Relaxed structures: Y2NiSi2

Films of Y2NiSi2 were cut with (001) or (010) faces. Each has the bulk's composition, and bare surfaces. Indices refer to the conventional cell of the ordered crystal (C2/m). The in-plane lattice was held at the bulk's, and all atoms relaxed.

Y2NiSi2 (C2/m), relaxed in r2SCAN (VASP):
{"group": "C2/m", "cell": {"a": 10.247, "b": 4.169, "c": 10.059, "beta": 118.27}, "sites": [["Ni", "4i", 0.2248, 0.5, 0.3511], ["Si", "4i", 0.0083, 0.5, 0.8811], ["Si", "4i", 0.1535, 0.5, 0.5619], ["Y", "4i", 0.008, 0, 0.3312], ["Y", "4i", 0.1903, 0, 0.1093]]}

The (001) surface of Y2NiSi2 (C2/m), 8.8 Å film, relaxed in r2SCAN (VASP):
10
Lattice="4.1692 0 0 -2.0846 5.1224 0 0 0 19.8792" pbc="T T F"
Y 2.085 3.814 6.437
Si 2.085 0.663 6.613
Y 0 1.549 8.429
Ni 0 4.488 8.65
Si 2.085 3.704 9.39
Si 2.085 1.06 10.489
Ni 0 0.275 11.229
Y 0 3.214 11.451
Si 2.085 4.101 13.266
Y 2.085 0.95 13.442

The (001) surface of Y2NiSi2 (C2/m), 8.8 Å film, relaxed in PBEsol (VASP):
10
Lattice="4.1365 0 0 -2.0683 5.0738 0 0 0 19.8792" pbc="T T F"
Y 2.068 3.76 6.474
Si 2.068 0.663 6.649
Y 0 1.547 8.442
Ni 0 4.446 8.656
Si 2.068 3.659 9.402
Si 2.068 1.06 10.477
Ni 0 0.273 11.223
Y 0 3.172 11.437
Si 2.068 4.056 13.23
Y 2.068 0.958 13.406

The (010) surface of Y2NiSi2 (C2/m), 8.3 Å film, relaxed in r2SCAN (VASP):
40
Lattice="10.0601 0.0076 0 -4.86 9.0186 0 0 0 19.2054" pbc="T T F"
Si 4.837 1.263 6.442
Y 7.451 2.653 6.405
Y -2.251 6.374 6.405
Si 0.363 7.763 6.442
Y 4.315 4.269 6.493
Y 0.885 4.757 6.493
Si 1.183 0.005 6.568
Si 4.017 9.022 6.568
Ni 2.587 1.911 6.749
Ni 2.613 7.115 6.749
Si -1.197 4.436 8.412
Si 6.397 4.591 8.412
Ni 5.145 2.465 8.526
Ni 0.055 6.561 8.526
Y 3.273 0.025 8.624
Y 0.151 1.719 8.626
Si 2.67 3.178 8.588
Si 2.53 5.849 8.588
Y 5.05 7.307 8.626
Y 1.927 9.001 8.624
Si 4.96 1.339 10.617
Y 7.48 2.798 10.579
Y 0.843 4.534 10.581
Y 4.357 4.492 10.581
Y -2.279 6.228 10.579
Si 0.24 7.687 10.617
Ni 2.485 2.052 10.68
Ni 2.715 6.974 10.68
Si 8.827 0.081 10.793
Si -3.627 8.945 10.793
Ni 5.043 2.606 12.456
Ni 0.157 6.42 12.456
Si -1.247 4.514 12.638
Si 6.447 4.512 12.638
Y 3.315 0.248 12.712
Y 1.885 8.778 12.712
Y 0.179 1.864 12.801
Si 2.793 3.253 12.764
Si 2.407 5.773 12.764
Y 5.021 7.162 12.801

The (010) surface of Y2NiSi2 (C2/m), 8.3 Å film, relaxed in PBEsol (VASP):
40
Lattice="9.948 0.0005 0 -4.8121 8.9342 0 0 0 19.2054" pbc="T T F"
Si 4.789 1.261 6.469
Y 7.376 2.643 6.466
Y 4.256 4.286 6.518
Y 0.88 4.649 6.518
Y -2.24 6.291 6.466
Si 0.347 7.674 6.469
Si 1.184 0.019 6.572
Si 3.952 8.916 6.572
Ni 2.555 1.919 6.756
Ni 2.581 7.016 6.756
Si -1.169 4.388 8.438
Si 6.305 4.546 8.438
Ni 5.059 2.452 8.53
Ni 0.077 6.483 8.53
Y 3.23 0.001 8.62
Y 0.136 1.696 8.633
Si 2.65 3.154 8.612
Si 2.486 5.781 8.612
Y 5 7.239 8.633
Y 1.906 8.933 8.62
Si 4.892 1.314 10.593
Y 7.406 2.772 10.573
Y 0.824 4.468 10.586
Y 4.312 4.466 10.586
Y -2.27 6.163 10.573
Si 0.244 7.621 10.593
Ni 2.483 2.016 10.675
Ni 2.653 6.919 10.675
Si 8.711 0.079 10.768
Si -3.575 8.856 10.768
Ni 4.987 2.549 12.449
Ni 0.149 6.386 12.449
Si 6.358 4.449 12.633
Si -1.222 4.486 12.633
Y 3.286 0.182 12.687
Y 0.166 1.824 12.739
Si 2.753 3.207 12.736
Si 2.383 5.728 12.736
Y 4.97 7.11 12.739
Y 1.85 8.753 12.687
